Cubic Al4Te3S from first principles

Al4Te3S was modelled from GaTe (Fm-3m) by replacing Ga by Al, then replacing 25% of the Te by S in an ordered pattern.

The geometry is from r2SCAN (VASP, 450 eV cutoff) under symmetry constraints. Single-point runs followed with RPA@r2SCAN (VASP). Values from PBEsol (VASP) and the machine-learned potential PET-OMat-S follow a separate relaxation.

Computing times, on virtual CPUs of a shared Intel Xeon server
Method | k-points | One run
r2SCAN (VASP) | 7×7×7 | not given
r2SCAN (GPAW) | 7×7×7 | 91 s on 2 CPUs
PBEsol (VASP) | 7×7×7 | not given
MS2 (GPAW) | 7×7×7 | 2.2 min on 2 CPUs
r2SCAN-L (VASP) | 7×7×7 | not given
RPA@r2SCAN (VASP) | n/a | not given
PET-OMat-S | n/a | under 1 s on 1 CPU
One run is the wall time to compute the 8-atom cell from scratch, at fixed geometry with those k-points, plus any analysis of its bands, orbitals and charges, which differs between methods. The RPA's time for a cell covers about twenty starts of its program, on the primitive cell and several k-meshes, which count as one run.

A machine-learned potential finds that this structure, once disturbed, distorts and gains at least 60 meV per atom. r2SCAN: This metal's shear constants change too much with the k-mesh or smearing to give. The formation energy's elemental references include the S8 molecule. The RPA's numerical error is about 5 meV per atom in a crystal with a clear gap and 15 in one without, or at times three times that, so it doesn't resolve smaller differences. The density of states is a broadened average over interpolated bands, and can be 20% or more from the value at the Fermi level itself.

Cubic, Pm-3m (No. 221), with a = 5.704 Å
Al 1a (0, 0, 0), 3c (0, 1/2, 1/2)
S 1b (1/2, 1/2, 1/2)
Te 3d (0, 0, 1/2)

Formation energy (eV/atom): r2SCAN gives −0.224, PBEsol gives −0.235, RPA@r2SCAN gives −0.342, PET-OMat-S gives −0.210
Volume per atom (Å³): r2SCAN gives 23.20, PBEsol gives 22.70, PET-OMat-S gives 23.65
Bulk modulus (GPa): r2SCAN gives 62, PBEsol gives 63, PET-OMat-S gives 47
Density of states within 0.4 eV of E_F (states/eV per atom): r2SCAN gives 0.35, PBEsol gives 0.36

It has no band gap in r2SCAN, and the states at the Fermi level are mainly Al s and Te p.

At 0 K, PBEsol finds it unstable, with imaginary vibration at the zone centre (down to 199i cm⁻¹).